Relaxed structures: Ni2MnSn

Biaxial strain was applied to Ni2MnSn in the (111) plane. Positive strain is tensile. The atoms and the rest of the lattice relaxed, so that the only stress is the imposed one.

Ni2MnSn (Fm-3m), spin-polarized, relaxed in LDA (VASP):
{"group": "Fm-3m", "cell": {"a": 5.893}, "sites": [["Mn", "4a", 0, 0, 0], ["Ni", "8c", 0.25, 0.25, 0.25], ["Sn", "4b", 0, 0, 0.5]]}

Ni2MnSn (Fm-3m), -1.6% biaxial strain in the (111) plane, spin-polarized, relaxed in PBEsol (GPAW):
{"group": "R-3m", "cell": {"a": 4.147, "c": 10.455}, "sites": [["Mn", "3a", 0, 0, 0], ["Ni", "6c", 0, 0, 0.2522], ["Sn", "3b", 0, 0, 0.5]]}

Ni2MnSn (Fm-3m), -1.6% biaxial strain in the (111) plane, spin-polarized, relaxed in LDA (VASP):
{"group": "R-3m", "cell": {"a": 4.1, "c": 10.349}, "sites": [["Mn", "3a", 0, 0, 0], ["Ni", "6c", 0, 0, 0.2527], ["Sn", "3b", 0, 0, 0.5]]}

Ni2MnSn (Fm-3m), -0.8% biaxial strain in the (111) plane, spin-polarized, relaxed in PBEsol (GPAW):
{"group": "R-3m", "cell": {"a": 4.18, "c": 10.384}, "sites": [["Mn", "3a", 0, 0, 0], ["Ni", "6c", 0, 0, 0.251], ["Sn", "3b", 0, 0, 0.5]]}

Ni2MnSn (Fm-3m), -0.8% biaxial strain in the (111) plane, spin-polarized, relaxed in LDA (VASP):
{"group": "R-3m", "cell": {"a": 4.134, "c": 10.273}, "sites": [["Mn", "3a", 0, 0, 0], ["Ni", "6c", 0, 0, 0.2512], ["Sn", "3b", 0, 0, 0.5]]}

Ni2MnSn (Fm-3m), +0.8% biaxial strain in the (111) plane, spin-polarized, relaxed in PBEsol (GPAW):
{"group": "R-3m", "cell": {"a": 4.248, "c": 10.268}, "sites": [["Mn", "3a", 0, 0, 0], ["Ni", "6c", 0, 0, 0.2492], ["Sn", "3b", 0, 0, 0.5]]}

Ni2MnSn (Fm-3m), +0.8% biaxial strain in the (111) plane, spin-polarized, relaxed in LDA (VASP):
{"group": "R-3m", "cell": {"a": 4.2, "c": 10.149}, "sites": [["Mn", "3a", 0, 0, 0], ["Ni", "6c", 0, 0, 0.249], ["Sn", "3b", 0, 0, 0.5]]}

Ni2MnSn (Fm-3m), +1.6% biaxial strain in the (111) plane, spin-polarized, relaxed in PBEsol (GPAW):
{"group": "R-3m", "cell": {"a": 4.281, "c": 10.22}, "sites": [["Mn", "3a", 0, 0, 0], ["Ni", "6c", 0, 0, 0.2486], ["Sn", "3b", 0, 0, 0.5]]}

Ni2MnSn (Fm-3m), +1.6% biaxial strain in the (111) plane, spin-polarized, relaxed in LDA (VASP):
{"group": "R-3m", "cell": {"a": 4.234, "c": 10.097}, "sites": [["Mn", "3a", 0, 0, 0], ["Ni", "6c", 0, 0, 0.2483], ["Sn", "3b", 0, 0, 0.5]]}

Ni2MnSn (Fm-3m), +1.6% biaxial strain in the (111) plane, other dimensions held, spin-polarized, relaxed in PBEsol (GPAW):
{"group": "R-3m", "cell": {"a": 4.281, "c": 10.322}, "sites": [["Mn", "3a", 0, 0, 0], ["Ni", "6c", 0, 0, 0.249], ["Sn", "3b", 0, 0, 0.5]]}

Ni2MnSn (Fm-3m), +1.6% biaxial strain in the (111) plane, other dimensions held, spin-polarized, relaxed in LDA (VASP):
{"group": "R-3m", "cell": {"a": 4.234, "c": 10.207}, "sites": [["Mn", "3a", 0, 0, 0], ["Ni", "6c", 0, 0, 0.2489], ["Sn", "3b", 0, 0, 0.5]]}
